Relaxed structures: LaSnAlTiO6

In LaSnAlTiO6, every Al atom was replaced by Sc or Ru. Each began in the structure of LaSnAlTiO6, and the atoms and the lattice relaxed within its symmetry.

LaSnScTiO6 (F-43m), unstable to distortion according to a learned potential, relaxed in r2SCAN (VASP):
{"group": "F-43m", "cell": {"a": 7.982}, "sites": [["La", "4b", 0, 0, 0.5], ["O", "24g", 0.0072, 0.25, 0.25], ["Sc", "4d", 0.25, 0.25, 0.75], ["Sn", "4a", 0, 0, 0], ["Ti", "4c", 0.25, 0.25, 0.25]]}

LaSnRuTiO6 (F-43m), spin-polarized, unstable to distortion according to a learned potential, relaxed in r2SCAN (VASP):
{"group": "F-43m", "cell": {"a": 7.867}, "sites": [["La", "4b", 0, 0, 0.5], ["O", "24g", 0.0035, 0.25, 0.25], ["Ru", "4d", 0.25, 0.25, 0.75], ["Sn", "4a", 0, 0, 0], ["Ti", "4c", 0.25, 0.25, 0.25]]}

LaSnScTiO6 (F-43m), held on the lattice of LaSnAlTiO6, relaxed in PBE (VASP):
{"group": "F-43m", "cell": {"a": 7.753}, "sites": [["La", "4b", 0, 0, 0.5], ["O", "24g", 0.0063, 0.25, 0.75], ["Sc", "4c", 0.25, 0.25, 0.25], ["Sn", "4a", 0, 0, 0], ["Ti", "4d", 0.25, 0.25, 0.75]]}

LaSnScTiO6 (F-43m), held on the lattice of LaSnAlTiO6, relaxed in r2SCAN (VASP):
{"group": "F-43m", "cell": {"a": 7.698}, "sites": [["La", "4b", 0, 0, 0.5], ["O", "24g", 0.0063, 0.25, 0.25], ["Sc", "4d", 0.25, 0.25, 0.75], ["Sn", "4a", 0, 0, 0], ["Ti", "4c", 0.25, 0.25, 0.25]]}
